Relaxed structures: Co3AuN

In Co3AuN, a fraction x of the Co atoms was replaced by Fe. Every composition used one cell of 10 atoms with 6 of these sites, and the atoms and the lattice relaxed.

Co3AuN (Pm-3m), spin-polarized, relaxed in PBEsol (VASP):
{"group": "Pm-3m", "cell": {"a": 3.775}, "sites": [["Au", "1a", 0, 0, 0], ["Co", "3c", 0, 0.5, 0.5], ["N", "1b", 0.5, 0.5, 0.5]]}

Co3AuN (Pm-3m), spin-polarized, relaxed in LDA (GPAW):
{"group": "Pm-3m", "cell": {"a": 3.751}, "sites": [["Au", "1a", 0, 0, 0], ["Co", "3c", 0, 0.5, 0.5], ["N", "1b", 0.5, 0.5, 0.5]]}

Co3AuN (Pm-3m), spin-polarized, relaxed in OFR2 (VASP):
{"group": "Pm-3m", "cell": {"a": 3.794}, "sites": [["Au", "1a", 0, 0, 0], ["Co", "3c", 0, 0.5, 0.5], ["N", "1b", 0.5, 0.5, 0.5]]}

Fe2CoAuN (P4/mmm), spin-polarized, relaxed in PBEsol (VASP):
{"group": "P4/mmm", "cell": {"a": 3.812, "c": 3.795}, "sites": [["Au", "1a", 0, 0, 0], ["Co", "1c", 0.5, 0.5, 0], ["Fe", "2e", 0, 0.5, 0.5], ["N", "1d", 0.5, 0.5, 0.5]]}

Fe2CoAuN (P4/mmm), spin-polarized, relaxed in OFR2 (VASP):
{"group": "P4/mmm", "cell": {"a": 3.831, "c": 3.82}, "sites": [["Au", "1a", 0, 0, 0], ["Co", "1c", 0.5, 0.5, 0], ["Fe", "2e", 0, 0.5, 0.5], ["N", "1d", 0.5, 0.5, 0.5]]}

Fe2CoAuN (P4/mmm), spin-polarized, relaxed in r2SCAN (VASP):
{"group": "P4/mmm", "cell": {"a": 3.87, "c": 3.869}, "sites": [["Au", "1a", 0, 0, 0], ["Co", "1c", 0.5, 0.5, 0], ["Fe", "2e", 0, 0.5, 0.5], ["N", "1d", 0.5, 0.5, 0.5]]}

Fe3AuN (Pm-3m), spin-polarized, relaxed in PBEsol (VASP):
{"group": "Pm-3m", "cell": {"a": 3.825}, "sites": [["Au", "1a", 0, 0, 0], ["Fe", "3c", 0, 0.5, 0.5], ["N", "1b", 0.5, 0.5, 0.5]]}

Fe3AuN (Pm-3m), spin-polarized, relaxed in OFR2 (VASP):
{"group": "Pm-3m", "cell": {"a": 3.848}, "sites": [["Au", "1a", 0, 0, 0], ["Fe", "3c", 0, 0.5, 0.5], ["N", "1b", 0.5, 0.5, 0.5]]}

Fe3AuN (Pm-3m), spin-polarized, relaxed in r2SCAN (VASP):
{"group": "Pm-3m", "cell": {"a": 3.884}, "sites": [["Au", "1a", 0, 0, 0], ["Fe", "3c", 0, 0.5, 0.5], ["N", "1b", 0.5, 0.5, 0.5]]}
